Trigonal MoCoGaC from first principles

This crystal was derived from MoMnGaC (P-3m1) by replacing Mn by Cr, then replacing Cr by Co.

Method
Structure relaxed by r2SCAN in our DFT code. Also run on that structure: the hybrid HSE06 (our DFT code) and RPA@r2SCAN (VASP). Relaxed separately: PBEsol (our DFT code).

Computing times, on virtual CPUs of a shared AMD EPYC server
Method | k-points | One run
r2SCAN (our DFT code) | 16×16×3 | 50 s on 1 CPU
r2SCAN (VASP) | 16×16×3 | not given
PBEsol (our DFT code) | 16×16×3 | 37 s on 1 CPU
r2SCAN+rVV10 (our DFT code) | 16×16×3 | 92 s on 2 CPUs
HSE06 (our DFT code) | 13×13×3 | 35 s on 6 CPUs
RPA@r2SCAN (VASP) | n/a | not given
One run is the wall time to compute the 8-atom cell from scratch, at fixed geometry with those k-points, plus any analysis of its bands, orbitals and charges, which differs between methods. The RPA's time for a cell covers about twenty starts of its program, on the primitive cell and several k-meshes, which count as one run.

The properties listed below are for a state with no moment on Co. The formation energy's elemental references include diamond-cubic C. The RPA's numerical error is about 5 meV per atom in a crystal with a clear gap and 15 in one without, or at times three times that, so it doesn't resolve smaller differences. Its formation energies count from magnetic elements whose own energies can be 0.1 to 0.2 eV per atom off. HSE06 tends to make a metal's bands too wide and its moments too large, so a GGA is often nearer to measurement. The density of states is a broadened average over interpolated bands, and can be 20% or more from the value at the Fermi level itself.

Structure
The crystal is trigonal (P-3m1). Its primitive cell in POSCAR format:
MoCoGaC
1.0
2.9396 0 0
-1.4698 2.5457 0
0 0 12.5232
C Co Ga Mo
2 2 2 2
Direct
0 0 0
0 0 0.5
0.3333 0.6667 0.4275
0.6667 0.3333 0.5725
0.3333 0.6667 0.7268
0.6667 0.3333 0.2732
0.3333 0.6667 0.1002
0.6667 0.3333 0.8998

Stability
At 0 K, PBEsol finds no imaginary vibration at the zone centre.

Properties
Property | Method and value
Formation energy (eV/atom) | r2SCAN gives −0.048, PBEsol gives −0.144, RPA@r2SCAN gives −0.040
Volume per atom (Å³) | r2SCAN gives 11.71, PBEsol gives 11.56
Bulk modulus (GPa) | PBEsol gives 205
Density of states at E_F (states/eV per atom) | r2SCAN gives 0.39, HSE06 gives 0.29, PBEsol gives 0.41
Shear modulus (GPa) | PBEsol gives 97
Debye temperature from elasticity (K) | PBEsol gives 498

It has no band gap in r2SCAN, and the states at the Fermi level are mainly Mo d and Co d. It has none in HSE06 either.